Relaxed structures from a DFT study of C on F's site in MgF2 (P42/mnm)

They can include metastable forms and reference structures, such as a clean host or a free molecule. Learned potentials proposed many of the starting structures, and made any amorphous part.

A periodic cell (CF51Mg26, charge +3), relaxed in DD-RSH-CAM:
78
Lattice="9.2388 0 -3.0447 0 4.6194 -9.1341 4.6194 9.2388 0" pbc="T T T"
C 10.349 6.597 -10.897
F 10.143 7.844 -10.773
Mg 6.835 6.986 -10.667
F 8.386 10.051 -10.667
Mg 11.444 11.437 -10.665
F 10.158 12.935 -10.669
F 8.255 5.49 -10.589
F 10.56 6.19 -9.711
Mg 4.638 4.458 -9.162
F 7.894 7.819 -9.182
Mg 4.624 9.43 -9.205
Mg 9.063 4.345 -9.142
F 3.41 7.78 -9.111
F 10.592 10.542 -9.134
F 6.041 10.704 -9.139
F 7.886 12.35 -9.135
F 12.361 12.287 -9.142
F 5.84 6.192 -8.967
Mg 9.099 9.362 -8.995
F 8.388 5.475 -7.708
F 10.172 8.32 -7.669
F 0.854 3.732 -7.62
F 5.575 3.665 -7.616
F 3.706 5.29 -7.631
Mg 7.159 6.939 -7.628
Mg 4.333 7.006 -7.601
F 5.558 8.431 -7.63
F 3.687 10.111 -7.614
Mg 11.521 11.476 -7.561
Mg 6.925 11.583 -7.594
F 8.277 10.132 -7.497
F 12.94 10.139 -7.533
F 5.809 6.206 -6.325
F 10.685 6.066 -6.173
F 3.233 3.184 -6.081
F 7.875 3.195 -6.097
Mg 4.655 4.469 -6.074
Mg 9.305 4.593 -6.147
F 3.429 7.809 -6.097
F 7.862 7.827 -6.098
F 5.997 10.741 -6.08
Mg 9.266 9.24 -6.025
Mg 4.635 9.425 -6.009
F 10.647 10.631 -6.04
F 8.253 5.557 -4.743
Mg 2.352 2.312 -4.564
Mg 6.954 2.31 -4.554
F 0.937 3.737 -4.638
F 5.603 3.772 -4.563
F 3.728 5.569 -4.648
Mg 11.489 6.905 -4.573
Mg 6.915 7.038 -4.572
F 8.392 0.944 -4.463
F 10.181 3.738 -4.531
Mg 2.51 7.109 -4.462
F 10.139 8.319 -4.541
F 5.563 8.442 -4.543
F 8.325 10.125 -4.537
Mg 9.054 4.748 -3.229
F 3.292 3.285 -3.114
Mg 4.654 4.698 -3.089
F 10.57 5.937 -3.057
F 6.042 6.09 -3.074
F 6.012 1.433 -3.017
F 1.464 1.5 -2.978
F 7.853 3.228 -3.023
F 12.377 7.718 -3.015
F 7.865 7.818 -3.028
Mg 13.679 9.084 -3.024
Mg 9.239 9.25 -3.032
Mg 4.697 9.326 -2.966
F 3.289 7.903 -2.934
Mg 2.495 2.462 -1.601
F 3.677 5.545 -1.573
F 3.704 0.903 -1.456
F 5.534 3.81 -1.526
Mg 6.936 6.959 -1.532
F 5.576 8.423 -1.426

A periodic cell (CF51Mg26, charge +2, net moment 1 μB), relaxed in DD-RSH-CAM:
78
Lattice="9.2388 0 -3.0447 0 4.6194 -9.1341 4.6194 9.2388 0" pbc="T T T"
F 8.227 5.433 -10.662
Mg 6.882 6.94 -10.669
F 8.376 10.089 -10.657
Mg 11.476 11.426 -10.654
F 10.151 12.899 -10.698
C 10.646 6.84 -10.623
F 9.987 8.071 -10.553
F 10.36 6.296 -9.391
F 3.365 7.943 -9.372
Mg 4.684 9.409 -9.257
Mg 4.725 4.508 -9.171
Mg 9.087 4.472 -9.167
F 12.415 12.312 -9.161
F 6.007 6.026 -9.138
F 7.78 7.842 -9.108
F 10.627 10.528 -9.132
F 6.08 10.696 -9.129
F 7.893 12.436 -9.148
Mg 9.128 9.278 -9.025
F 8.338 5.47 -7.666
Mg 3.572 7.209 -7.672
F 5.602 3.631 -7.625
F 0.893 3.759 -7.632
F 3.923 5.409 -7.628
Mg 6.976 6.865 -7.615
F 5.303 8.171 -7.633
F 10.147 8.33 -7.599
F 3.72 10.06 -7.627
Mg 11.553 11.469 -7.58
Mg 6.974 11.619 -7.621
F 8.315 10.164 -7.548
F 13 10.164 -7.544
F 3.254 3.239 -6.113
F 7.87 3.18 -6.086
Mg 4.733 4.53 -6.083
Mg 9.261 4.587 -6.137
F 6.031 6.038 -6.105
F 10.666 6.025 -6.14
F 7.814 7.847 -6.137
Mg 9.245 9.234 -6.053
F 10.667 10.61 -6.053
F 6.048 10.699 -6.134
Mg 4.682 9.371 -6
F 3.337 7.91 -5.937
F 0.923 3.743 -4.653
F 8.335 5.532 -4.654
Mg 2.352 2.337 -4.621
Mg 6.952 2.288 -4.558
F 5.596 3.735 -4.559
F 10.168 3.684 -4.561
F 3.73 5.574 -4.646
Mg 11.487 6.886 -4.569
Mg 6.948 6.975 -4.588
F 10.124 8.301 -4.552
F 8.334 10.146 -4.564
F 8.406 0.92 -4.48
Mg 2.417 7.049 -4.452
F 5.587 8.411 -4.537
F 3.281 3.3 -3.172
Mg 4.675 4.698 -3.109
Mg 9.129 4.653 -3.147
F 6.064 6.082 -3.06
F 6.013 1.409 -3.044
F 1.466 1.475 -3.042
F 7.855 3.195 -3.038
F 10.619 5.897 -3.042
F 12.391 7.692 -3.025
F 7.861 7.84 -3.045
Mg 13.675 9.071 -3.018
Mg 9.239 9.249 -3.049
Mg 4.692 9.281 -2.985
F 3.253 7.886 -2.949
Mg 2.465 2.452 -1.693
F 5.578 3.802 -1.571
F 3.735 5.587 -1.603
F 3.703 0.922 -1.479
Mg 6.977 6.963 -1.539
F 5.575 8.406 -1.431

A periodic cell (CF51Mg26, charge +1, net moment 2 μB), relaxed in DD-RSH-CAM:
78
Lattice="9.2388 0 -3.0447 0 4.6194 -9.1341 4.6194 9.2388 0" pbc="T T T"
F 10.072 7.691 -11.212
Mg 6.891 6.935 -10.66
F 8.412 10.043 -10.655
F 10.146 12.922 -10.663
F 8.228 5.467 -10.628
Mg 11.522 11.494 -10.639
Mg 9.247 4.636 -9.154
Mg 4.692 4.57 -9.148
F 6.021 6.042 -9.125
F 3.313 7.814 -9.086
F 7.852 7.853 -9.147
Mg 4.665 9.273 -9.123
F 10.624 10.559 -9.14
F 6.065 10.659 -9.128
F 7.879 12.422 -9.133
F 12.452 12.408 -9.144
Mg 9.1 9.34 -8.979
C 1.052 6.507 -8.917
F 8.344 5.54 -7.654
F 0.88 3.742 -7.644
F 5.574 3.665 -7.617
F 3.844 5.429 -7.6
Mg 6.936 6.929 -7.608
Mg 11.559 6.951 -7.564
F 5.531 8.344 -7.587
F 10.11 8.356 -7.615
F 3.718 10.122 -7.601
F 12.979 10.152 -7.586
Mg 11.578 11.52 -7.604
Mg 6.921 11.611 -7.594
Mg 2.716 6.866 -7.471
F 8.288 10.185 -7.511
Mg 9.223 4.63 -6.152
F 3.229 3.237 -6.084
F 7.838 3.203 -6.085
Mg 4.699 4.557 -6.06
F 6.03 6.031 -6.092
F 10.632 6.04 -6.106
F 1.506 6.07 -6.102
F 7.825 7.85 -6.096
Mg 4.676 9.302 -6.058
F 10.636 10.633 -6.089
F 6.025 10.7 -6.088
F 3.267 7.898 -6.018
Mg 9.236 9.235 -6.034
Mg 2.322 2.335 -4.575
Mg 6.907 2.287 -4.575
F 0.911 3.74 -4.6
F 10.173 3.812 -4.646
F 3.758 5.553 -4.581
F 8.297 5.56 -4.646
Mg 11.513 6.882 -4.566
Mg 6.912 6.967 -4.575
F 12.88 10.087 -4.56
F 5.546 3.712 -4.547
F 10.128 8.309 -4.543
F 5.549 8.376 -4.538
F 8.328 10.144 -4.537
Mg 9.129 4.666 -3.189
F 7.778 3.236 -3.079
F 3.257 3.254 -3.084
F 6.002 1.4 -3.036
F 1.429 1.457 -3.024
Mg 4.65 4.659 -3.049
F 10.61 5.939 -3.02
F 6.056 6.043 -3.024
F 12.391 7.743 -3.035
F 3.221 7.828 -3.01
F 7.846 7.817 -3.025
Mg 13.682 9.139 -3.032
Mg 9.228 9.235 -3.028
Mg 4.635 9.263 -3.013
Mg 2.401 2.415 -1.589
F 3.708 0.911 -1.485
F 5.531 3.74 -1.515
F 3.712 5.506 -1.51
Mg 6.94 6.954 -1.513
F 5.521 8.372 -1.46

A periodic cell (CF51Mg26, net moment 3 μB), relaxed in DD-RSH-CAM:
78
Lattice="9.2388 0 -3.0447 0 4.6194 -9.1341 4.6194 9.2388 0" pbc="T T T"
Mg 6.924 6.918 -10.66
F 8.332 10.136 -10.656
F 8.254 5.446 -10.649
F 10.185 8.384 -10.621
Mg 11.499 11.506 -10.631
F 10.125 12.946 -10.648
Mg 4.611 4.649 -9.134
Mg 9.24 4.622 -9.146
C 1.358 5.984 -9.137
F 6.017 6.045 -9.13
F 10.666 6.047 -9.116
F 7.838 7.824 -9.143
F 3.259 7.875 -9.136
Mg 9.227 9.239 -9.125
Mg 4.646 9.264 -9.133
F 6.04 10.649 -9.138
F 10.63 10.64 -9.105
F 12.437 12.433 -9.131
F 7.829 12.473 -9.138
F 5.527 3.729 -7.616
F 8.33 5.519 -7.622
F 3.772 5.578 -7.582
Mg 6.932 6.933 -7.613
Mg 11.552 6.935 -7.588
F 10.138 8.337 -7.607
F 5.533 8.351 -7.602
F 3.712 10.133 -7.598
F 8.327 10.145 -7.613
F 12.972 10.158 -7.597
Mg 6.933 11.563 -7.621
Mg 11.549 11.554 -7.604
F 5.452 12.88 -7.607
Mg 2.414 7.035 -7.523
F 3.219 3.237 -6.114
F 7.841 3.203 -6.081
Mg 4.643 4.63 -6.088
Mg 9.227 4.619 -6.104
F 6.046 6.036 -6.084
F 10.63 6.018 -6.105
F 7.84 7.836 -6.094
Mg 9.239 9.245 -6.093
Mg 4.65 9.268 -6.07
F 6.045 10.65 -6.099
F 10.633 10.655 -6.094
F 3.252 7.875 -6.017
Mg 2.319 2.322 -4.602
Mg 6.93 2.298 -4.569
F 0.903 3.72 -4.581
F 5.549 3.728 -4.575
F 10.187 3.764 -4.605
F 3.74 5.544 -4.572
F 8.337 5.515 -4.568
Mg 6.947 6.938 -4.567
Mg 11.504 6.882 -4.58
F 10.129 8.322 -4.574
F 5.547 8.353 -4.555
F 8.343 10.149 -4.576
F 12.88 10.067 -4.577
F 1.435 1.433 -3.069
F 6.025 1.405 -3.054
F 3.257 3.256 -3.124
Mg 4.657 4.65 -3.061
F 6.051 6.031 -3.052
Mg 9.248 9.236 -3.053
F 7.845 3.193 -3.046
Mg 9.243 4.588 -3.046
F 10.612 5.993 -3.041
F 12.359 7.734 -3.04
F 3.203 7.819 -3.03
F 7.836 7.846 -3.039
Mg 13.68 9.06 -3.046
Mg 4.631 9.244 -3.034
F 3.771 0.956 -1.556
Mg 2.417 2.417 -1.617
F 5.535 3.727 -1.533
F 3.716 5.513 -1.535
Mg 6.938 6.936 -1.526
F 5.457 8.26 -1.529

A periodic cell (CF51Mg26, charge -1, net moment 2 μB), relaxed in DD-RSH-CAM:
78
Lattice="9.2388 0 -3.0447 0 4.6194 -9.1341 4.6194 9.2388 0" pbc="T T T"
Mg 6.926 6.912 -10.656
F 8.332 10.145 -10.667
F 8.151 5.404 -10.572
F 10.187 8.436 -10.603
Mg 11.525 11.534 -10.638
F 10.128 12.948 -10.643
Mg 9.237 4.622 -9.159
Mg 4.579 4.667 -9.129
C 1.302 5.945 -9.138
F 10.645 6.035 -9.108
F 5.992 6.071 -9.111
F 7.842 7.831 -9.137
F 3.361 7.968 -9.136
Mg 4.686 9.301 -9.131
Mg 9.228 9.256 -9.132
F 6.077 10.643 -9.132
F 10.627 10.658 -9.113
F 12.43 12.427 -9.1
F 7.839 12.456 -9.129
Mg 2.372 6.998 -7.656
F 5.525 3.728 -7.613
F 8.324 5.523 -7.613
F 3.804 5.567 -7.552
Mg 6.931 6.936 -7.612
F 5.575 8.379 -7.589
F 10.135 8.354 -7.612
F 8.325 10.147 -7.609
F 12.956 10.143 -7.608
F 3.746 10.175 -7.591
Mg 6.925 11.567 -7.598
Mg 11.544 11.554 -7.605
F 5.411 12.781 -7.531
F 3.222 3.223 -6.085
F 7.836 3.211 -6.084
Mg 4.642 4.625 -6.082
Mg 9.238 4.631 -6.107
F 6.058 6.029 -6.078
F 10.631 6.043 -6.119
F 7.849 7.832 -6.089
F 3.242 7.859 -6.079
Mg 9.239 9.248 -6.094
Mg 4.639 9.257 -6.075
F 6.066 10.624 -6.059
F 10.603 10.679 -6.11
F 12.776 10.019 -4.66
Mg 2.317 2.318 -4.55
Mg 6.937 2.289 -4.572
F 0.905 3.724 -4.574
F 5.542 3.717 -4.575
F 10.193 3.814 -4.63
F 3.739 5.528 -4.566
F 8.342 5.523 -4.57
Mg 2.312 6.936 -4.596
Mg 6.949 6.932 -4.564
Mg 11.534 6.907 -4.593
F 5.537 8.332 -4.567
F 10.133 8.33 -4.58
F 8.351 10.145 -4.573
F 1.416 1.412 -3.077
F 6.019 1.418 -3.058
F 3.25 3.238 -3.066
F 7.835 3.201 -3.051
Mg 9.272 4.566 -3.05
F 6.068 6.001 -3.071
F 3.188 7.809 -3.086
Mg 4.649 4.631 -3.049
F 10.628 6.011 -3.05
F 7.84 7.846 -3.045
F 12.375 7.767 -3.048
Mg 13.736 9.12 -3.048
Mg 4.627 9.235 -3.027
Mg 9.258 9.24 -3.049
F 3.809 0.946 -1.573
F 5.416 8.157 -1.606
Mg 2.377 2.375 -1.485
F 5.574 3.751 -1.536
F 3.75 5.552 -1.544
Mg 6.934 6.938 -1.531

A periodic cell (CF51Mg26, charge -3), relaxed in HSE06:
78
Lattice="9.2388 0 -3.0447 0 4.6194 -9.1341 4.6194 9.2388 0" pbc="T T T"
Mg 7.432 6.931 -10.823
F 8.377 10.191 -10.585
Mg 11.532 11.544 -10.623
F 10.142 12.984 -10.635
F 7.957 5.115 -10.384
F 10.469 8.704 -10.379
Mg 4.593 9.158 -9.159
Mg 9.236 4.536 -9.123
Mg 4.582 4.699 -9.13
F 10.554 6.013 -9.073
F 5.927 6.092 -9.06
F 3.224 7.767 -9.112
F 7.96 7.82 -9.121
Mg 9.261 9.349 -9.074
F 6.014 10.621 -9.145
F 7.854 12.436 -9.112
F 10.562 10.822 -9.035
F 12.574 12.267 -9.026
Mg 1.964 6.896 -7.733
Mg 6.922 6.935 -7.655
F 5.566 3.805 -7.615
F 3.56 5.474 -7.612
F 8.278 5.482 -7.618
F 5.591 8.387 -7.605
F 10.218 8.402 -7.604
F 12.903 10.031 -7.622
F 3.711 10.125 -7.619
F 8.266 10.118 -7.568
Mg 6.893 11.532 -7.622
F 5.52 12.919 -7.614
Mg 11.551 11.557 -7.507
F 10.556 6.207 -6.186
F 10.555 10.679 -6.161
F 3.196 3.188 -6.122
F 7.996 3.179 -6.067
Mg 4.587 4.63 -6.102
Mg 9.28 4.723 -6.125
F 5.999 6.063 -6.105
F 3.305 7.731 -6.107
F 7.887 7.826 -6.124
Mg 4.594 9.205 -6.109
Mg 9.301 9.243 -6.06
F 5.991 10.643 -6.072
F 12.611 9.689 -4.853
F 10.502 4.117 -4.82
F 5.489 3.728 -4.68
Mg 2.35 2.307 -4.552
F 0.971 3.742 -4.569
F 3.655 5.436 -4.561
F 8.387 5.574 -4.636
Mg 2.347 6.923 -4.632
Mg 6.993 6.901 -4.575
Mg 11.567 6.874 -4.588
F 5.597 8.316 -4.622
F 8.337 10.118 -4.566
F 10.172 8.322 -4.536
Mg 7.709 2.267 -4.322
Mg 9.16 0.047 -3.053
F 1.34 1.37 -3.149
C 9.585 2.078 -3.069
F 3.293 3.103 -3.053
F 7.452 3.775 -3.057
Mg 4.745 4.472 -3.057
F 6.002 6.071 -3.068
F 3.355 7.629 -3.128
F 7.871 7.86 -3.056
Mg 4.658 9.116 -3.08
F 6.189 1.441 -3.046
Mg 9.451 4.296 -3.026
F 10.637 6.025 -3.028
F 12.49 7.734 -3.039
Mg 9.327 9.348 -3.022
F 3.737 5.473 -1.556
F 3.62 0.883 -1.528
F 5.554 3.675 -1.451
Mg 6.972 6.907 -1.54
F 5.572 8.298 -1.521
Mg 2.001 2.296 -1.442

A periodic cell (CF51Mg26, charge -2, net moment 1 μB), relaxed in HSE06:
78
Lattice="9.2388 0 -3.0447 0 4.6194 -9.1341 4.6194 9.2388 0" pbc="T T T"
Mg 6.934 6.947 -10.654
Mg 11.509 11.502 -10.658
F 8.311 10.165 -10.588
F 10.143 12.952 -10.648
F 8.05 5.359 -10.517
F 10.342 8.523 -10.406
Mg 9.22 4.616 -9.17
Mg 4.6 4.651 -9.131
F 10.614 6.023 -9.102
F 5.944 6.101 -9.106
F 3.431 7.847 -9.115
F 7.875 7.827 -9.118
Mg 4.653 9.286 -9.121
Mg 9.208 9.32 -9.111
F 6.029 10.662 -9.12
F 10.587 10.741 -9.069
F 12.482 12.388 -9.104
F 7.856 12.457 -9.107
Mg 2.268 6.892 -7.708
F 5.574 3.766 -7.609
F 3.718 5.5 -7.578
F 8.271 5.509 -7.644
Mg 6.925 6.946 -7.612
F 5.619 8.407 -7.584
F 10.188 8.418 -7.601
F 3.726 10.149 -7.579
F 12.927 10.098 -7.613
F 8.283 10.152 -7.567
Mg 6.901 11.578 -7.599
Mg 11.568 11.559 -7.585
F 5.464 12.889 -7.594
F 10.555 6.173 -6.188
F 3.225 3.216 -6.089
F 7.909 3.192 -6.082
Mg 4.627 4.624 -6.085
Mg 9.241 4.692 -6.145
F 6.015 6.046 -6.088
F 3.316 7.772 -6.102
F 7.88 7.819 -6.094
Mg 4.637 9.222 -6.073
Mg 9.261 9.251 -6.079
F 6.019 10.648 -6.061
F 10.57 10.728 -6.096
F 10.482 4.02 -4.883
F 12.64 9.897 -4.743
F 0.923 3.735 -4.607
F 5.552 3.718 -4.611
F 3.696 5.486 -4.557
F 8.337 5.485 -4.625
Mg 6.99 6.881 -4.556
Mg 11.517 6.87 -4.582
Mg 2.327 6.96 -4.62
F 5.582 8.321 -4.568
F 10.148 8.327 -4.555
F 8.319 10.123 -4.577
Mg 2.315 2.321 -4.546
Mg 7.004 2.305 -4.537
Mg 9.145 0.064 -3.059
F 1.392 1.4 -3.089
C 10.067 1.897 -3.096
F 3.339 3.139 -3.079
Mg 9.523 4.038 -3.108
F 6.021 6.026 -3.058
F 3.273 7.739 -3.092
F 5.986 1.431 -3.044
F 7.609 3.411 -3.014
Mg 4.662 4.594 -3.047
F 10.645 5.931 -3.043
F 7.857 7.837 -3.047
F 12.424 7.771 -3.046
Mg 4.636 9.205 -3.024
Mg 9.244 9.248 -3.041
F 3.715 0.893 -1.54
Mg 2.304 2.344 -1.463
F 5.561 3.757 -1.49
F 3.728 5.522 -1.545
Mg 6.957 6.917 -1.523
F 5.512 8.266 -1.539

A periodic cell (CF51Mg26, charge -2, net moment 1 μB), relaxed in DD-RSH-CAM:
78
Lattice="9.2388 0 -3.0447 0 4.6194 -9.1341 4.6194 9.2388 0" pbc="T T T"
Mg 11.516 11.508 -10.662
Mg 6.906 6.929 -10.648
F 10.128 12.943 -10.647
F 8.085 5.398 -10.518
F 8.258 10.212 -10.487
F 10.267 8.488 -10.42
Mg 9.226 4.632 -9.168
C 1 6.383 -9.154
Mg 4.588 4.648 -9.126
F 10.65 6.019 -9.073
F 5.954 6.085 -9.101
F 7.831 7.835 -9.122
F 3.435 7.898 -9.127
Mg 4.67 9.306 -9.125
Mg 9.197 9.324 -9.109
F 6.012 10.694 -9.104
F 10.62 10.711 -9.078
F 12.45 12.414 -9.11
F 7.822 12.49 -9.095
F 8.294 5.536 -7.65
Mg 2.353 6.9 -7.665
F 5.54 3.741 -7.609
F 3.788 5.527 -7.553
Mg 6.917 6.95 -7.614
F 5.593 8.405 -7.583
F 10.145 8.396 -7.596
F 12.948 10.123 -7.617
F 3.746 10.161 -7.573
F 8.293 10.167 -7.564
Mg 6.901 11.591 -7.594
Mg 11.56 11.562 -7.605
F 5.436 12.861 -7.552
F 10.61 6.125 -6.163
F 3.214 3.229 -6.08
F 7.846 3.205 -6.098
Mg 4.64 4.624 -6.078
Mg 9.222 4.7 -6.148
F 6.022 6.05 -6.095
F 3.285 7.806 -6.086
F 7.839 7.848 -6.1
Mg 4.641 9.241 -6.073
Mg 9.236 9.249 -6.085
F 6.041 10.65 -6.057
F 10.578 10.7 -6.115
F 10.362 3.922 -4.875
F 8.301 5.532 -4.704
F 12.695 9.969 -4.741
Mg 6.937 2.285 -4.572
F 0.896 3.735 -4.603
F 5.532 3.714 -4.595
F 3.732 5.509 -4.558
Mg 6.974 6.898 -4.562
Mg 11.527 6.886 -4.574
Mg 2.319 6.96 -4.598
F 5.549 8.328 -4.573
F 10.13 8.328 -4.571
F 8.341 10.138 -4.577
Mg 2.311 2.331 -4.547
Mg 9.159 0.031 -3.054
F 1.425 1.386 -3.106
F 5.996 1.408 -3.054
F 3.31 3.178 -3.078
Mg 9.562 3.796 -3.102
F 6.039 6.026 -3.064
F 10.722 5.96 -3.053
F 3.229 7.781 -3.085
F 7.665 3.294 -3.045
Mg 4.659 4.62 -3.045
F 7.832 7.85 -3.048
F 12.414 7.806 -3.048
Mg 4.63 9.225 -3.033
Mg 9.248 9.227 -3.05
F 3.775 0.905 -1.559
F 3.756 5.544 -1.553
F 5.471 8.247 -1.573
Mg 2.367 2.324 -1.484
F 5.561 3.761 -1.514
Mg 6.935 6.942 -1.517

A periodic cell (CF51Mg26, charge -3), relaxed in DD-RSH-CAM:
78
Lattice="9.2388 0 -3.0447 0 4.6194 -9.1341 4.6194 9.2388 0" pbc="T T T"
Mg 7.461 6.909 -10.824
F 8.36 10.183 -10.569
Mg 11.537 11.535 -10.619
F 10.153 12.964 -10.633
F 8.008 5.137 -10.365
F 10.412 8.688 -10.374
Mg 4.583 9.178 -9.161
Mg 9.244 4.529 -9.11
Mg 4.598 4.688 -9.124
F 10.57 6.013 -9.081
F 3.2 7.809 -9.111
F 7.931 7.818 -9.132
Mg 9.248 9.357 -9.063
F 6.018 10.633 -9.133
F 7.834 12.44 -9.116
F 5.951 6.064 -9.037
F 10.592 10.795 -9.037
F 12.536 12.288 -9.022
Mg 1.953 6.924 -7.73
Mg 6.919 6.937 -7.653
F 5.542 3.775 -7.602
F 3.609 5.471 -7.612
F 8.305 5.496 -7.616
F 5.564 8.378 -7.613
F 10.161 8.38 -7.604
F 3.723 10.136 -7.612
F 8.275 10.13 -7.567
F 12.952 10.053 -7.626
Mg 6.894 11.538 -7.617
F 5.505 12.902 -7.597
Mg 11.553 11.55 -7.509
F 10.576 6.189 -6.182
F 10.573 10.635 -6.195
F 3.175 3.192 -6.115
F 7.986 3.166 -6.056
Mg 4.579 4.644 -6.105
Mg 9.272 4.726 -6.134
F 6.02 6.067 -6.111
F 3.269 7.779 -6.087
F 7.864 7.832 -6.119
Mg 4.602 9.203 -6.11
Mg 9.289 9.244 -6.061
F 6.019 10.627 -6.071
F 12.668 9.695 -4.86
F 10.458 4.099 -4.832
F 5.437 3.782 -4.663
Mg 2.353 2.299 -4.551
F 0.946 3.727 -4.569
F 3.654 5.489 -4.583
F 8.378 5.557 -4.643
Mg 2.328 6.932 -4.633
Mg 6.99 6.891 -4.576
Mg 11.559 6.887 -4.59
F 5.584 8.3 -4.623
F 8.368 10.124 -4.555
F 10.165 8.323 -4.542
Mg 7.767 2.243 -4.316
Mg 9.166 0.031 -3.055
C 9.617 2.068 -3.075
F 3.259 3.141 -3.072
F 7.471 3.718 -3.052
Mg 4.705 4.509 -3.06
F 6.018 6.061 -3.068
F 3.309 7.658 -3.133
F 7.872 7.842 -3.059
Mg 4.667 9.106 -3.097
F 5.993 10.6 -3.147
F 6.256 1.405 -3.044
Mg 9.444 4.288 -3.026
F 10.661 6.022 -3.029
F 12.466 7.753 -3.034
Mg 9.347 9.329 -3.018
F 3.695 0.873 -1.536
F 5.499 3.721 -1.47
F 3.723 5.51 -1.55
Mg 6.965 6.903 -1.539
F 5.562 8.273 -1.548
Mg 1.995 2.326 -1.449

A periodic cell (CF51Mg26, charge +5), relaxed in r2SCAN:
78
Lattice="9.2388 0 -3.0447 0 4.6194 -9.1341 4.6194 9.2388 0" pbc="T T T"
Mg 13.806 13.775 -12.163
F 8.912 5.955 -10.759
Mg 7.196 7.049 -10.766
Mg 11.711 11.457 -10.653
F 9.935 8.502 -10.641
F 10.202 12.877 -10.612
F 8.439 10.514 -10.405
Mg 10.718 6.897 -10.224
F 3.297 7.545 -9.497
C 3.373 6.204 -9.421
F 7.787 7.759 -9.065
Mg 4.773 9.265 -9.129
F 6.014 10.68 -9.123
F 10.637 10.665 -9.094
Mg 9.353 12.096 -9.113
F 12.503 12.381 -9.082
Mg 9.145 9.218 -9.022
F 7.603 12.627 -9.017
Mg 9.35 4.38 -8.882
F 2.226 5.834 -8.759
F 10.668 5.775 -8.762
F 4.416 5.841 -8.697
F 8.201 5.468 -7.663
F 5.477 8.176 -7.674
F 10.146 8.246 -7.656
F 3.702 9.976 -7.673
F 12.883 9.997 -7.667
F 8.425 10.358 -7.643
F 5.511 3.585 -7.546
F 0.819 3.73 -7.532
Mg 6.79 11.55 -7.521
Mg 11.673 11.456 -7.512
Mg 6.983 6.987 -7.438
F 3.068 7.62 -6.269
F 7.839 3.18 -6.059
F 3.136 3.263 -6.066
F 5.999 5.982 -6.082
Mg 4.552 9.09 -6.108
Mg 9.34 9.216 -6.073
F 5.969 10.556 -6.082
F 10.737 10.551 -6.057
Mg 4.706 4.47 -5.967
Mg 8.88 4.74 -5.989
F 10.691 5.932 -5.991
F 7.838 7.932 -6.038
Mg 2.405 2.065 -4.556
F 5.683 3.63 -4.578
F 5.409 8.246 -4.576
F 10.228 8.274 -4.585
F 8.409 0.948 -4.46
Mg 6.999 2.234 -4.543
F 9.99 3.892 -4.491
F 8.269 5.754 -4.508
Mg 2.477 6.926 -4.47
Mg 11.614 6.973 -4.513
Mg 6.887 7.075 -4.482
F 8.504 10.089 -4.542
F 3.798 5.432 -4.429
F 1.014 3.723 -4.183
F 3.541 3.099 -3.213
F 1.405 1.369 -3.129
F 7.801 3.446 -3.09
Mg 4.954 4.511 -3.053
Mg 9.416 9.14 -3.08
Mg 9.145 4.889 -3.007
F 6.103 6.029 -2.952
F 10.699 6.048 -3.016
F 3.292 7.811 -2.954
F 12.512 7.788 -2.991
Mg 4.647 9.31 -3.034
F 6.193 1.322 -2.871
F 7.847 7.963 -2.933
Mg 2.189 4.154 -2.577
F 3.595 5.231 -1.571
F 3.39 1.037 -1.468
Mg 6.825 7.061 -1.494
F 5.511 8.414 -1.471
F 5.634 3.608 -1.42

A periodic cell (CF51Mg26, charge +4, atomic moments summing to 0.7 μB), relaxed in r2SCAN:
78
Lattice="9.2388 0 -3.0447 0 4.6194 -9.1341 4.6194 9.2388 0" pbc="T T T"
Mg 9.216 4.632 -12.163
Mg 7.053 7.022 -10.772
F 10.005 8.425 -10.698
Mg 11.73 11.53 -10.729
F 8.39 5.617 -10.619
F 10.14 12.832 -10.649
F 8.454 10.471 -10.443
C 4.263 5.933 -9.273
F 5.592 5.95 -9.205
Mg 9.222 4.563 -9.075
F 10.639 5.917 -9.066
F 1.494 6.069 -9.105
F 7.748 7.824 -9.125
Mg 9.213 9.138 -9.086
Mg 4.812 9.335 -9.133
F 10.695 10.632 -9.129
F 6.113 10.676 -9.123
Mg 9.328 11.974 -9.137
F 12.441 12.445 -9.144
F 7.615 12.661 -9.093
F 3.738 7.119 -8.882
F 8.272 5.555 -7.653
F 3.73 10.03 -7.671
F 12.957 10.075 -7.67
F 8.498 10.403 -7.724
F 5.496 3.585 -7.597
F 0.812 3.71 -7.595
F 5.582 8.289 -7.648
F 10.128 8.281 -7.634
Mg 6.822 11.61 -7.551
Mg 1.929 6.981 -7.468
Mg 7.056 7.032 -7.454
Mg 11.737 11.543 -7.54
F 5.995 5.989 -6.159
F 3.187 7.724 -6.216
F 3.203 3.298 -6.12
Mg 9.199 4.732 -6.094
F 10.68 5.974 -6.111
Mg 4.641 9.168 -6.11
Mg 9.328 9.295 -6.086
F 6.063 10.578 -6.104
F 10.791 10.607 -6.073
F 7.821 3.324 -6.043
Mg 4.787 4.454 -5.951
F 7.833 7.985 -6.01
F 8.641 1.179 -4.586
Mg 2.368 2.288 -4.588
F 3.759 5.451 -4.572
F 8.307 5.686 -4.595
Mg 11.566 6.863 -4.589
F 5.413 8.188 -4.611
F 10.204 8.267 -4.647
Mg 6.99 2.322 -4.544
F 0.855 3.635 -4.497
F 10.038 3.88 -4.484
Mg 2.372 6.865 -4.544
Mg 6.874 6.96 -4.53
F 8.488 10.218 -4.537
F 5.491 3.562 -4.423
F 6.047 10.405 -3.261
F 7.822 3.396 -3.055
F 12.463 7.884 -3.104
Mg 4.566 9.142 -3.113
Mg 9.397 9.103 -3.146
F 6.159 1.304 -2.999
Mg 4.524 4.527 -2.984
Mg 9.138 4.867 -3.036
F 6.027 5.944 -2.989
F 10.664 6.061 -3.013
F 3.217 7.789 -3.037
F 7.808 7.922 -2.99
F 3.04 3.112 -2.861
Mg 1.57 2.24 -1.756
Mg 6.788 7.019 -1.552
F 5.475 3.572 -1.455
F 5.45 8.38 -1.524
F 3.829 1.036 -1.359
F 3.713 5.439 -1.427
